Nb4Ru5Ag (C2/m)

This crystal was built from Nb4Ru5Pt (C2/m) by replacing Pt by Ag.

How was it computed?
r2SCAN: meta-GGA DFT, gave the structure
HSE06: hybrid DFT, relaxed for itself
PBEsol: plane-wave DFT, relaxed for itself

Computing times, on virtual CPUs of a shared AMD EPYC server
Method | k-points | One run
r2SCAN | 9×9×7 | 85 s on 2 CPUs
PBEsol | 9×9×7 | 96 s on 1 CPU
r2SCAN+rVV10 | 9×9×7 | 61 s on 2 CPUs
HSE06 | 9×9×7 | 76 s on 16 CPUs
One run is the wall time to compute the 10-atom cell from scratch, at fixed geometry with those k-points, plus any analysis of its bands, orbitals and charges, which differs between methods.

HSE06 tends to make a metal's bands too wide and its moments too large, so a GGA is often nearer to measurement. The density of states is a broadened average over interpolated bands, and can be 20% or more from the value at the Fermi level itself.

What does the calculation predict?
Property | Method and value
Formation energy (eV/atom) | r2SCAN gives −0.148, HSE06 gives −0.241, PBEsol gives −0.100
Volume per atom (Å³) | r2SCAN gives 15.75, HSE06 gives 15.56, PBEsol gives 15.43
Bulk modulus (GPa) | r2SCAN gives 228, PBEsol gives 237
Density of states at E_F (states/eV per atom) | r2SCAN gives 0.55, HSE06 gives 0.37, PBEsol gives 0.63
Shear modulus (GPa) | r2SCAN gives 81, PBEsol gives 82
Debye temperature from elasticity (K) | r2SCAN gives 374, PBEsol gives 373

It has no band gap in r2SCAN, and the states at the Fermi level are mainly Ru d and Nb d. It has none in HSE06 either.

What is known of its stability?
At 0 K, PBEsol finds no imaginary vibration at the zone centre.

Where are the atoms?
data_Nb4Ru5Ag
_symmetry_space_group_name_H-M 'C2/m'
_symmetry_Int_Tables_number 12
_cell_length_a 14.548
_cell_length_b 4.24
_cell_length_c 5.426
_cell_angle_alpha 90
_cell_angle_beta 109.73
_cell_angle_gamma 90
loop_
_atom_site_label
_atom_site_fract_x
_atom_site_fract_y
_atom_site_fract_z
Nb1 0.2016 0 0.6372
Nb2 0.4127 0 0.1356
Ru1 0 0 0
Ru2 0.201 0 0.1153
Ru3 0.6191 0 0.3725
Ag1 0 0 0.5